Computed properties of Ba2CuO2ClBr (I4mm)

Ba2CuO2ClBr was built from Sr2CuO2ClBr (I4mm) by replacing Sr by Ba.

How was it computed?
Structure relaxed by r2SCAN in the program VASP. Relaxed separately: PBEsol (VASP), the machine-learned potential MACE-MPA-0 and GAM (VASP).

Computing times, on virtual CPUs of a shared Intel Xeon server
Method | k-points | One run
r2SCAN (VASP) | 10×10×10 | not given
PBEsol (VASP) | 10×10×10 | not given
GAM (VASP) | 10×10×10 | not given
MACE-MPA-0 | n/a | under 1 s on 1 CPU
PBEsol+DMFT (w2dynamics) | 8×8×8 | 15 min on 8 CPUs
One run is the wall time to compute the 7-atom cell from scratch, at fixed geometry with those k-points, plus any analysis of its bands, orbitals and charges, which differs between methods. DMFT's k-points and times are for primitive cells, which can have fewer atoms, and one run covers its bands and all the iterations of its loop.

The formation energy's elemental references include the Br2 molecule. GAM is a nonseparable gradient functional of the Minnesota family, made for molecules, including those with transition metals. The density of states is a broadened average over interpolated bands, and can be 20% or more from the value at the Fermi level itself.

What does the calculation predict?
Formation energy (eV/atom): r2SCAN gives −2.288, PBEsol gives −2.098, MACE-MPA-0 gives −2.097, GAM gives −1.794
Volume per atom (Å³): r2SCAN gives 21.09, PBEsol gives 20.31, MACE-MPA-0 gives 22.41, GAM gives 22.74
Bulk modulus (GPa): MACE-MPA-0 gives 43
Density of states at E_F (states/eV per atom): r2SCAN gives 0.13, PBEsol gives 0.13, GAM gives 0.16

It has no band gap in r2SCAN, and the states at the Fermi level are mainly Cu d and O p. The hybrid HSE06 in the program VASP has no result, as it failed a test of convergence. Dynamical mean-field theory (PBEsol+DMFT in w2dynamics; U = 9.4 eV and J = 0.98 eV on Cu d; a static U of 3 eV on Br p and 4 eV on Cl p and 8 eV on O p) describes the paramagnet at 600 K. Such results depend on U and J, and a gap is typically 0.6 eV off. The paramagnet is an insulator, whose states are 74% Cu d just below the gap and 82% just above. It has a gap of about 1.6 eV and unscreened d moments of up to 0.8 μB.

What is known of its stability?
At 0 K, MACE-MPA-0 finds no imaginary vibration in a supercell of 28 atoms.

Where are the atoms?
The crystal is tetragonal (I4mm). Its primitive cell in fractional coordinates:
a, b, c = 4.109, 4.109, 9.216 Å; α, β, γ = 102.88°, 77.12°, 90°
O 0.5996 0.9004 0.8008
O 0.0996 0.4004 0.8008
Cl 0.7725 0.2275 0.4549
Cu 0.6006 0.3994 0.7988
Br 0.4101 0.5899 0.1798
Ba 0.9967 0.0033 0.0066
Ba 0.2057 0.7943 0.5887